Crystal record: B5AsSb4 (R3m)

This crystal was built from Ga5AsSb4 (R3m; itself made from GaSb by substitution) by replacing Ga by B.

VASP relaxed the cell in PBEsol, with PBE PAW potentials (B, As, Sb), a 520 eV cutoff, Gaussian smearing of 0.1 eV. A copy was also relaxed with the machine-learned potential PET-OMAD-S.

Computing times, on virtual CPUs of a shared server
Method | k-points | One run
PBEsol (VASP) | 8×8×8 | 4.2 min on 1 CPU
PET-OMAD-S | n/a | under 1 s on 1 CPU
One run is the wall time to compute the 10-atom cell from scratch, at fixed geometry with those k-points, plus any analysis of its bands, orbitals and charges, which differs between methods.

In PBEsol, the conduction edge lies off the points of symmetry and was only roughly located, which at times puts the electron mass 10% or more off.

The crystal is trigonal, R3m (No. 160, hexagonal axes), with a = 3.643 Å, c = 44.602 Å. Its sites are B 3a (0, 0, 0.9999), 3a (0, 0, 0.4013), 3a (0, 0, 0.8030), 3a (0, 0, 0.1970), 3a (0, 0, 0.5985); As 3a (0, 0, 0.1508); Sb 3a (0, 0, 0.3506), 3a (0, 0, 0.7520), 3a (0, 0, 0.5478), 3a (0, 0, 0.9492).

Property | PBEsol | PET-OMAD-S
Band gap (eV) | 0.61 | n/a
Formation energy (eV/atom) | 0.331 | 0.320
Volume per atom (Å³) | 17.08 | 16.97
Bulk modulus (GPa) | n/a | 103
Harmonic-mean electron mass (m_e) | 0.313 | n/a
Harmonic-mean hole mass (m_e) | 0.21 | n/a

In PBEsol the gap is indirect; the valence edge is mainly B p and Sb p.

At 0 K, PET-OMAD-S finds no imaginary vibration in a supercell of 40 atoms. In PBEsol it is unstable against its elements.